Relaxed structures: MgCu2SiSe4

In MgCu2SiSe4, a fraction x of the Mg atoms was replaced by Cd. Every composition used one cell of 16 atoms with 2 of these sites, and the atoms and the lattice relaxed.

MgCu2SiSe4 (Pmn21), relaxed in PBEsol (VASP):
{"group": "Pmn2_1", "cell": {"a": 7.939, "b": 6.731, "c": 6.478}, "sites": [["Cu", "4b", 0.2474, 0.1778, 0.0066], ["Mg", "2a", 0, 0.3467, 0.495], ["Se", "2a", 0, 0.3494, 0.8952], ["Se", "2a", 0, 0.7009, 0.3531], ["Se", "4b", 0.2321, 0.8435, 0.8729], ["Si", "2a", 0, 0.6766, 0.9976]]}

CdCu2SiSe4 (Pmn21), relaxed in PBEsol (VASP):
{"group": "Pmn2_1", "cell": {"a": 7.976, "b": 6.763, "c": 6.527}, "sites": [["Cd", "2a", 0, 0.3498, 0.5], ["Cu", "4b", 0.2478, 0.1751, 0.0049], ["Se", "2a", 0, 0.3481, 0.9046], ["Se", "2a", 0, 0.7098, 0.3504], ["Se", "4b", 0.2294, 0.8444, 0.8689], ["Si", "2a", 0, 0.6772, 0.9973]]}
